Relaxed structures: Bi3SbTe6

Sheets with different numbers of (001) layers were taken from layered Bi3SbTe6, stacked as in the bulk. Indices refer to the conventional cell of the ordered crystal (Pm). On the hexagonal axes of the simpler crystal in which Sb and Bi aren't told apart, (001) is of the type {0001}. Each sheet stands free in vacuum, and its atoms and in-plane lattice relaxed.

Bi3SbTe6 (Pm), relaxed in PBE+D3(BJ):
{"group": "Pm", "cell": {"a": 7.552, "b": 4.356, "c": 10.399, "beta": 103.96}, "sites": [["Bi", "1a", 0.398, 0, 0.1945], ["Bi", "1b", 0.1022, 0.5, 0.8022], ["Bi", "1b", 0.9002, 0.5, 0.2029], ["Sb", "1a", 0.598, 0, 0.7987], ["Te", "1a", 0.2182, 0, 0.6302], ["Te", "1a", 0.7889, 0, 0.3747], ["Te", "1a", 0.9957, 0, 0.9988], ["Te", "1b", 0.2914, 0.5, 0.3696], ["Te", "1b", 0.5029, 0.5, 0.9952], ["Te", "1b", 0.7046, 0.5, 0.6332]]}

Bi3SbTe6 (Pm), relaxed in r2SCAN+rVV10:
{"group": "Pm", "cell": {"a": 7.566, "b": 4.364, "c": 10.755, "beta": 103.52}, "sites": [["Bi", "1a", 0.3956, 0, 0.1887], ["Bi", "1b", 0.1047, 0.5, 0.809], ["Bi", "1b", 0.8995, 0.5, 0.1982], ["Sb", "1a", 0.5981, 0, 0.8026], ["Te", "1a", 0.2227, 0, 0.6433], ["Te", "1a", 0.7848, 0, 0.3611], ["Te", "1a", 0.9971, 0, 0.999], ["Te", "1b", 0.2873, 0.5, 0.357], ["Te", "1b", 0.502, 0.5, 0.9957], ["Te", "1b", 0.7082, 0.5, 0.6455]]}

A sheet of Bi3SbTe6 (Pm), 1 layer, relaxed in PBE+D3(BJ):
10
Lattice="7.4936 0 0 0 4.3192 0 0 0 20.5132" pbc="T T F"
Te 2.566 0 6.47
Te 6.178 2.16 6.502
Sb 4.979 0 8.188
Bi 1.254 2.16 8.209
Te 7.466 0 10.212
Te 3.774 2.16 10.187
Bi 2.501 0 12.223
Bi 6.25 2.16 12.296
Te 4.98 0 14.026
Te 1.267 2.16 14.006

A sheet of Bi3SbTe6 (Pm), 1 layer, relaxed in r2SCAN+rVV10:
10
Lattice="7.5291 0 0 0 4.3385 0 0 0 20.5132" pbc="T T F"
Te 2.573 0 6.486
Te 6.211 2.169 6.508
Sb 4.996 0 8.157
Bi 1.263 2.169 8.22
Te 7.51 0 10.216
Te 3.787 2.169 10.187
Bi 2.51 0 12.224
Bi 6.283 2.169 12.315
Te 5.007 0 14.013
Te 1.272 2.169 13.992

A sheet of Bi3SbTe6 (Pm), 2 layers, relaxed in PBE+D3(BJ):
20
Lattice="7.5192 0 0 0 4.3358 0 0 0 30.6053" pbc="T T F"
Te 2.582 0 6.457
Te 6.204 2.168 6.489
Sb 5.006 0 8.164
Bi 1.268 2.168 8.186
Te 7.497 0 10.189
Te 3.791 2.168 10.158
Bi 2.517 0 12.177
Bi 6.274 2.168 12.256
Te 5.004 0 14.003
Te 1.274 2.168 13.956
Te 0.058 0 16.6
Te 3.71 2.168 16.631
Sb 2.49 0 18.316
Bi 6.273 2.168 18.35
Te 4.986 0 20.331
Te 1.291 2.168 20.303
Bi 0.002 0 22.336
Bi 3.763 2.168 22.414
Te 2.491 0 24.133
Te 6.289 2.168 24.109

A sheet of Bi3SbTe6 (Pm), 2 layers, relaxed in r2SCAN+rVV10:
20
Lattice="7.546 0 0 0 4.3487 0 0 0 30.6053" pbc="T T F"
Te 2.59 0 6.287
Te 6.236 2.174 6.309
Sb 5.02 0 7.95
Bi 1.279 2.174 8.016
Te 7.535 0 10.01
Te 3.804 2.174 9.977
Bi 2.525 0 12.002
Bi 6.305 2.174 12.102
Te 5.027 0 13.81
Te 1.283 2.174 13.771
Te 0.058 0 16.789
Te 3.716 2.174 16.813
Sb 2.488 0 18.467
Bi 6.294 2.174 18.529
Te 5.011 0 20.515
Te 1.282 2.174 20.487
Bi 7.542 0 22.523
Bi 3.776 2.174 22.611
Te 2.501 0 24.304
Te 6.303 2.174 24.282

A sheet of Bi3SbTe6 (Pm), 3 layers, relaxed in PBE+D3(BJ):
30
Lattice="7.528 0 0 0 4.3434 0 0 0 40.6974" pbc="T T F"
Te 2.585 0 6.464
Te 6.21 2.172 6.496
Sb 5.012 0 8.169
Bi 1.269 2.172 8.188
Te 7.506 0 10.189
Te 3.794 2.172 10.159
Bi 2.521 0 12.174
Bi 6.282 2.172 12.252
Te 5.012 0 13.997
Te 1.276 2.172 13.95
Te 0.063 0 16.579
Te 3.718 2.172 16.61
Sb 2.502 0 18.29
Bi 6.288 2.172 18.322
Te 4.996 0 20.308
Te 1.295 2.172 20.274
Bi 0.01 0 22.295
Bi 3.769 2.172 22.375
Te 2.502 0 24.117
Te 6.298 2.172 24.067
Te 5.085 0 26.698
Te 1.213 2.172 26.729
Sb 7.52 0 28.413
Bi 3.779 2.172 28.444
Te 2.493 0 30.422
Te 6.32 2.172 30.394
Bi 5.031 0 32.426
Bi 1.268 2.172 32.501
Te 7.524 0 34.218
Te 3.797 2.172 34.195

A sheet of Bi3SbTe6 (Pm), 3 layers, relaxed in r2SCAN+rVV10:
30
Lattice="7.5515 0 0 0 4.3528 0 0 0 40.6974" pbc="T T F"
Te 2.599 0 6.094
Te 6.247 2.176 6.116
Sb 5.03 0 7.756
Bi 1.288 2.176 7.821
Te 7.549 0 9.815
Te 3.814 2.176 9.782
Bi 2.535 0 11.805
Bi 6.318 2.176 11.904
Te 5.038 0 13.612
Te 1.291 2.176 13.572
Te 0.068 0 16.585
Te 3.729 2.176 16.608
Sb 2.503 0 18.258
Bi 6.311 2.176 18.322
Te 5.022 0 20.31
Te 1.292 2.176 20.277
Bi 0.006 0 22.303
Bi 3.787 2.176 22.4
Te 2.511 0 24.107
Te 6.317 2.176 24.066
Te 5.093 0 27.08
Te 1.203 2.176 27.103
Sb 7.526 0 28.756
Bi 3.782 2.176 28.819
Te 2.499 0 30.803
Te 6.319 2.176 30.775
Bi 5.032 0 32.808
Bi 1.263 2.176 32.898
Te 7.539 0 34.589
Te 3.793 2.176 34.566
